Crystal record: IrCu2Ga (P4/mmm)

IrCu2Ga was derived from RhCu2Ga (P4/mmm) by replacing Rh by Ir.

How was it computed?
We optimised the atoms and lattice with plane-wave r2SCAN in our DFT code, keeping the symmetry. We then ran RPA@r2SCAN (VASP) on the result. For comparison we relaxed it with the hybrid HSE06 (our DFT code) and PBEsol (our DFT code).

Computing times, on virtual CPUs of a shared AMD EPYC server
Method | k-points | One run
r2SCAN (our DFT code) | 11×11×10 | 32 s on 1 CPU
r2SCAN (GPAW) | 11×11×10 | not given
PBEsol (our DFT code) | 11×11×10 | 23 s on 1 CPU
r2SCAN-L (VASP) | 11×11×10 | not given
SCAN (GPAW) | 11×11×10 | not given
HSE06 (our DFT code) | 9×9×8 | 41 s on 4 CPUs
RPA@r2SCAN (VASP) | n/a | not given
One run is the wall time to compute the 4-atom cell from scratch, at fixed geometry with those k-points, plus any analysis of its bands, orbitals and charges, which differs between methods. The RPA's time for a cell covers about twenty starts of its program, on the primitive cell and several k-meshes, which count as one run.

The RPA's numerical error is about 5 meV per atom in a crystal with a clear gap and 15 in one without, or at times three times that, so it doesn't resolve smaller differences. HSE06 tends to make a metal's bands too wide and its moments too large, so a GGA is often nearer to measurement. The density of states is a broadened average over interpolated bands, and can be 20% or more from the value at the Fermi level itself.

Where are the atoms?
data_IrCu2Ga
_symmetry_space_group_name_H-M 'P4/mmm'
_symmetry_Int_Tables_number 123
_cell_length_a 3.636
_cell_length_b 3.636
_cell_length_c 3.873
_cell_angle_alpha 90
_cell_angle_beta 90
_cell_angle_gamma 90
loop_
_atom_site_label
_atom_site_fract_x
_atom_site_fract_y
_atom_site_fract_z
Cu1 0 0.5 0.5
Ga1 0.5 0.5 0
Ir1 0 0 0

What does the calculation predict?
Property | r2SCAN | HSE06 | PBEsol | RPA@r2SCAN
Formation energy (eV/atom) | −0.211 | −0.259 | −0.197 | −0.229
Volume per atom (Å³) | 12.80 | 12.97 | 12.66 | n/a
Bulk modulus (GPa) | n/a | 187 | 206 | n/a
Density of states at E_F (states/eV per atom) | 0.27 | 0.18 | 0.30 | n/a
Shear modulus (GPa) | n/a | 80 | 82 | n/a
Debye temperature from elasticity (K) | n/a | 359 | 363 | n/a

It has no band gap in r2SCAN. It has none in HSE06 either. BLYP in the program VASP disagrees on the volume per atom, giving 14.07 Å³. The machine-learned potential MACE-MPA-0 disagrees on the shear modulus, giving 57 GPa.

What is known of its stability?
At 0 K, r2SCAN finds no imaginary vibration at the zone centre.